Relaxed structures: Au4Ag3Bi

One point defect at a time was put into Au4Ag3Bi: Au-on-Ag antisite (site 1 of 3); Ag vacancy (site 3 of 3); Au-on-Ag antisite (site 3 of 3). The perfect cell has 32 atoms. Its lattice was held, and the atoms relaxed.

Au4Ag3Bi (Pmma), relaxed in r2SCAN:
{"group": "Pmma", "cell": {"a": 9.452, "b": 6.37, "c": 5.057}, "sites": [["Ag", "2a", 0, 0, 0], ["Ag", "2e", 0.25, 0, 0.3417], ["Ag", "2f", 0.25, 0.5, 0.3881], ["Au", "4h", 0, 0.2325, 0.5], ["Au", "4k", 0.25, 0.2285, 0.8454], ["Bi", "2b", 0, 0.5, 0]]}

A neutral Au-on-Ag antisite (site 1 of 3) in Au4Ag3Bi (Pmma), 32-atom cell, relaxed in r2SCAN:
{"group": "C2/m", "cell": {"a": 10.114, "b": 12.741, "c": 9.452, "beta": 90.0}, "sites": [["Ag", "2a", 0, 0, 0], ["Ag", "2b", 0, 0.5, 0], ["Ag", "2d", 0, 0.5, 0.5], ["Ag", "4i", 0.1699, 0.5, 0.75], ["Ag", "4i", 0.1702, 0, 0.7502], ["Ag", "8j", 0.1937, 0.2506, 0.7501], ["Au", "2c", 0, 0, 0.5], ["Au", "8j", 0.0777, 0.1142, 0.2501], ["Au", "8j", 0.0785, 0.386, 0.2492], ["Au", "8j", 0.2498, 0.1162, 0.0003], ["Au", "8j", 0.2499, 0.3834, 0.4998], ["Bi", "4g", 0, 0.2487, 0], ["Bi", "4h", 0, 0.2531, 0.5]]}

A neutral Au-on-Ag antisite (site 1 of 3) in Au4Ag3Bi (Pmma), 32-atom cell, relaxed in PBEsol:
{"group": "C2/m", "cell": {"a": 10.088, "b": 12.224, "c": 9.489, "beta": 90.0}, "sites": [["Ag", "2a", 0, 0, 0], ["Ag", "2b", 0, 0.5, 0], ["Ag", "2d", 0, 0.5, 0.5], ["Ag", "4i", 0.1682, 0.5, 0.75], ["Ag", "4i", 0.1685, 0, 0.7501], ["Ag", "8j", 0.1875, 0.2505, 0.7501], ["Au", "2c", 0, 0, 0.5], ["Au", "8j", 0.0797, 0.1166, 0.2497], ["Au", "8j", 0.0801, 0.3835, 0.2497], ["Au", "8j", 0.2493, 0.3821, 0.4998], ["Au", "8j", 0.2497, 0.1175, 0], ["Bi", "4g", 0, 0.2497, 0], ["Bi", "4h", 0, 0.251, 0.5]]}

A neutral Ag vacancy (site 3 of 3) in Au4Ag3Bi (Pmma), 32-atom cell, relaxed in r2SCAN (doubtful: the cell, or its vacuum, may be too small for this result):
{"group": "Amm2", "cell": {"a": 9.452, "b": 12.741, "c": 10.114}, "sites": [["Ag", "2a", 0, 0, 0.059], ["Ag", "2a", 0, 0, 0.5861], ["Ag", "2b", 0.5, 0, 0.4402], ["Ag", "4d", 0, 0.2386, 0.5795], ["Ag", "4e", 0.5, 0.2372, 0.415], ["Ag", "8f", 0.2475, 0.249, 0.2499], ["Au", "4d", 0, 0.1215, 0.3247], ["Au", "4d", 0, 0.1402, 0.8329], ["Au", "4e", 0.5, 0.1312, 0.6731], ["Au", "4e", 0.5, 0.144, 0.1563], ["Au", "8f", 0.247, 0.1187, 0.5007], ["Au", "8f", 0.2482, 0.1503, 0.9992], ["Bi", "4c", 0.2642, 0, 0.7786], ["Bi", "4c", 0.2658, 0, 0.2288]]}

A neutral Ag vacancy (site 3 of 3) in Au4Ag3Bi (Pmma), 32-atom cell, relaxed in PBEsol (doubtful: the cell, or its vacuum, may be too small for this result):
{"group": "Amm2", "cell": {"a": 9.489, "b": 12.224, "c": 10.088}, "sites": [["Ag", "2a", 0, 0, 0.0621], ["Ag", "2a", 0, 0, 0.5778], ["Ag", "2b", 0.5, 0, 0.4354], ["Ag", "4d", 0, 0.2491, 0.584], ["Ag", "4e", 0.5, 0.2481, 0.4109], ["Ag", "8f", 0.249, 0.2493, 0.2507], ["Au", "4d", 0, 0.1263, 0.8263], ["Au", "4d", 0, 0.1357, 0.3358], ["Au", "4e", 0.5, 0.1225, 0.1578], ["Au", "4e", 0.5, 0.1456, 0.6605], ["Au", "8f", 0.2482, 0.1252, 0.5029], ["Au", "8f", 0.2485, 0.1398, 0.9999], ["Bi", "4c", 0.2476, 0, 0.2447], ["Bi", "4c", 0.2759, 0, 0.7662]]}

A neutral Au-on-Ag antisite (site 3 of 3) in Au4Ag3Bi (Pmma), 32-atom cell, relaxed in r2SCAN (doubtful: the cell, or its vacuum, may be too small for this result):
{"group": "Amm2", "cell": {"a": 9.452, "b": 12.741, "c": 10.114}, "sites": [["Ag", "2a", 0, 0, 0.0537], ["Ag", "2a", 0, 0, 0.557], ["Ag", "2b", 0.5, 0, 0.4448], ["Ag", "4d", 0, 0.2334, 0.082], ["Ag", "4e", 0.5, 0.2324, 0.9144], ["Ag", "8f", 0.2492, 0.2495, 0.7494], ["Au", "2b", 0.5, 0, 0.9494], ["Au", "4d", 0, 0.1186, 0.8118], ["Au", "4d", 0, 0.1537, 0.3428], ["Au", "4e", 0.5, 0.1195, 0.1905], ["Au", "4e", 0.5, 0.1559, 0.653], ["Au", "8f", 0.2494, 0.1212, 0.0007], ["Au", "8f", 0.2495, 0.1485, 0.4996], ["Bi", "4c", 0.2296, 0, 0.2708], ["Bi", "4c", 0.2743, 0, 0.7332]]}

A neutral Au-on-Ag antisite (site 3 of 3) in Au4Ag3Bi (Pmma), 32-atom cell, relaxed in PBEsol (doubtful: the cell, or its vacuum, may be too small for this result):
{"group": "Amm2", "cell": {"a": 9.489, "b": 12.224, "c": 10.088}, "sites": [["Ag", "2a", 0, 0, 0.0633], ["Ag", "2a", 0, 0, 0.5591], ["Ag", "2b", 0.5, 0, 0.4412], ["Ag", "4d", 0, 0.2422, 0.0826], ["Ag", "4e", 0.5, 0.2409, 0.9155], ["Ag", "8f", 0.2495, 0.2498, 0.7497], ["Au", "2b", 0.5, 0, 0.9382], ["Au", "4d", 0, 0.1209, 0.821], ["Au", "4d", 0, 0.1471, 0.3379], ["Au", "4e", 0.5, 0.1211, 0.1805], ["Au", "4e", 0.5, 0.1484, 0.6596], ["Au", "8f", 0.2492, 0.1244, 0.0005], ["Au", "8f", 0.2499, 0.1415, 0.4999], ["Bi", "4c", 0.2376, 0, 0.2618], ["Bi", "4c", 0.264, 0, 0.7399]]}
